Relaxed structures: MgAl2Te4

In MgAl2Te4, a fraction x of the Al atoms was replaced by In. Every composition used one cell of 14 atoms with 4 of these sites, and the atoms and the lattice relaxed.

MgAl2Te4 (Ama2), relaxed in HSE06 (VASP):
{"group": "Ama2", "cell": {"a": 8.713, "b": 8.759, "c": 12.02}, "sites": [["Al", "4a", 0, 0, 0.9927], ["Al", "4b", 0.25, 0.2321, 0.749], ["Mg", "4a", 0, 0, 0.5065], ["Te", "4b", 0.25, 0.481, 0.141], ["Te", "4b", 0.25, 0.4949, 0.6276], ["Te", "8c", 0.005, 0.2559, 0.3666]]}

Mg2Al3InTe8 (Pm), relaxed in PBEsol (VASP):
{"group": "Pm", "cell": {"a": 7.476, "b": 8.611, "c": 7.489, "beta": 109.38}, "sites": [["Al", "1b", 0.5197, 0.5, 0.5194], ["Al", "2c", 0.997, 0.254, 0.5092], ["In", "1a", 0.9752, 0, 0.9803], ["Mg", "2c", 0.5056, 0.2528, 0.9944], ["Te", "1a", 0.1369, 0, 0.3886], ["Te", "1a", 0.5892, 0, 0.819], ["Te", "1b", 0.1323, 0.5, 0.3653], ["Te", "1b", 0.6701, 0.5, 0.8821], ["Te", "2c", 0.1117, 0.2783, 0.8783], ["Te", "2c", 0.624, 0.2402, 0.3908]]}

Mg2Al3InTe8 (Pm), relaxed in r2SCAN (VASP):
{"group": "Pm", "cell": {"a": 7.543, "b": 8.729, "c": 7.564, "beta": 108.95}, "sites": [["Al", "1b", 0.5196, 0.5, 0.519], ["Al", "2c", 0.9969, 0.2538, 0.5085], ["In", "1a", 0.9763, 0, 0.9807], ["Mg", "2c", 0.5053, 0.2535, 0.9954], ["Te", "1a", 0.1286, 0, 0.3854], ["Te", "1a", 0.5943, 0, 0.8323], ["Te", "1b", 0.1354, 0.5, 0.3732], ["Te", "1b", 0.659, 0.5, 0.8769], ["Te", "2c", 0.1136, 0.2718, 0.8734], ["Te", "2c", 0.6276, 0.2467, 0.389]]}

MgAlInTe4 (Ama2), relaxed in PBEsol (VASP):
{"group": "Ama2", "cell": {"a": 8.599, "b": 8.651, "c": 12.459}, "sites": [["Al", "4a", 0, 0, 0.9952], ["In", "4b", 0.25, 0.2254, 0.7485], ["Mg", "4a", 0, 0, 0.5043], ["Te", "4b", 0.25, 0.0118, 0.1274], ["Te", "4b", 0.25, 0.4534, 0.1355], ["Te", "8c", 0.0263, 0.2581, 0.3696]]}

MgAlInTe4 (Ama2), relaxed in r2SCAN (VASP):
{"group": "Ama2", "cell": {"a": 8.722, "b": 8.786, "c": 12.568}, "sites": [["Al", "4a", 0, 0, 0.995], ["In", "4b", 0.25, 0.2266, 0.7487], ["Mg", "4a", 0, 0, 0.5041], ["Te", "4b", 0.25, 0.0064, 0.1241], ["Te", "4b", 0.25, 0.4626, 0.1324], ["Te", "8c", 0.0195, 0.2587, 0.3728]]}

Mg2AlIn3Te8 (C2), relaxed in PBEsol (VASP):
{"group": "C2", "cell": {"a": 8.725, "b": 12.457, "c": 8.718, "beta": 90.4}, "sites": [["Al", "2a", 0, 0.0029, 0], ["In", "2b", 0, 0.0073, 0.5], ["In", "4c", 0.232, 0.2511, 0.2457], ["Mg", "2a", 0, 0.4947, 0], ["Mg", "2b", 0, 0.4945, 0.5], ["Te", "4c", 0.0183, 0.8674, 0.2391], ["Te", "4c", 0.0386, 0.364, 0.7507], ["Te", "4c", 0.2408, 0.1281, 0.9741], ["Te", "4c", 0.2433, 0.6398, 0.4741]]}

Mg2AlIn3Te8 (C2), relaxed in r2SCAN (VASP):
{"group": "C2", "cell": {"a": 8.875, "b": 12.57, "c": 8.856, "beta": 90.26}, "sites": [["Al", "2a", 0, 0.0028, 0], ["In", "2b", 0, 0.0068, 0.5], ["In", "4c", 0.2314, 0.2509, 0.245], ["Mg", "2a", 0, 0.495, 0], ["Mg", "2b", 0, 0.4951, 0.5], ["Te", "4c", 0.0111, 0.87, 0.2382], ["Te", "4c", 0.0301, 0.3679, 0.7504], ["Te", "4c", 0.2398, 0.1246, 0.9811], ["Te", "4c", 0.2444, 0.6367, 0.4816]]}

MgIn2Te4 (Ama2), relaxed in HSE06 (VASP):
{"group": "Ama2", "cell": {"a": 8.969, "b": 8.955, "c": 12.591}, "sites": [["In", "4a", 0, 0, 0.9946], ["In", "4b", 0.25, 0.2366, 0.7494], ["Mg", "4a", 0, 0, 0.5062], ["Te", "4b", 0.25, 0.0146, 0.1346], ["Te", "4b", 0.25, 0.4774, 0.1325], ["Te", "8c", 0.0171, 0.246, 0.3663]]}
